Relaxed structures: ZrTe2

A uniaxial stress strained ZrTe2 along [11-20]. Positive strain is tensile. The atoms and the rest of the lattice relaxed, so that the only stress is the imposed one.

ZrTe2 (P63mc), relaxed in rev-vdW-DF2 (Quantum ESPRESSO):
{"group": "P6_3mc", "cell": {"a": 3.937, "c": 13.674}, "sites": [["Te", "2a", 0, 0, 0.1327], ["Te", "2b", "1/3", "2/3", 0.8679], ["Zr", "2b", "1/3", "2/3", 0.4997]]}

ZrTe2 (P63mc), +1.2% uniaxial strain along [11-20], relaxed in rev-vdW-DF2 (Quantum ESPRESSO):
{"group": "Cmc2_1", "cell": {"a": 3.984, "b": 6.805, "c": 13.632}, "sites": [["Te", "4a", 0, 0.1674, 0.8682], ["Te", "4a", 0, 0.4979, 0.1324], ["Zr", "4a", 0, 0.1674, 0.4997]]}

ZrTe2 (P63mc), +2.4% uniaxial strain along [11-20], relaxed in rev-vdW-DF2 (Quantum ESPRESSO):
{"group": "Cmc2_1", "cell": {"a": 4.031, "b": 6.792, "c": 13.594}, "sites": [["Te", "4a", 0, 0.1682, 0.8685], ["Te", "4a", 0, 0.4959, 0.1321], ["Zr", "4a", 0, 0.1682, 0.4997]]}

ZrTe2 (P63mc), +3.6% uniaxial strain along [11-20], relaxed in r2SCAN+D3(BJ) (VASP):
{"group": "Cmc2_1", "cell": {"a": 4.129, "b": 6.858, "c": 13.608}, "sites": [["Te", "4a", 0, 0.1669, 0.8721], ["Te", "4a", 0, 0.4923, 0.1284], ["Zr", "4a", 0, 0.1704, 0.4998]]}

ZrTe2 (P63mc), +3.6% uniaxial strain along [11-20], relaxed in rev-vdW-DF2 (Quantum ESPRESSO):
{"group": "Cmc2_1", "cell": {"a": 4.079, "b": 6.778, "c": 13.556}, "sites": [["Te", "4a", 0, 0.1678, 0.8688], ["Te", "4a", 0, 0.4926, 0.1317], ["Zr", "4a", 0, 0.1699, 0.4997]]}

ZrTe2 (P63mc), +3.6% uniaxial strain along [11-20], other dimensions held, relaxed in rev-vdW-DF2 (Quantum ESPRESSO):
{"group": "Cmc2_1", "cell": {"a": 4.079, "b": 6.819, "c": 13.673}, "sites": [["Te", "4a", 0, 0.1681, 0.8702], ["Te", "4a", 0, 0.4943, 0.1304], ["Zr", "4a", 0, 0.1688, 0.4998]]}
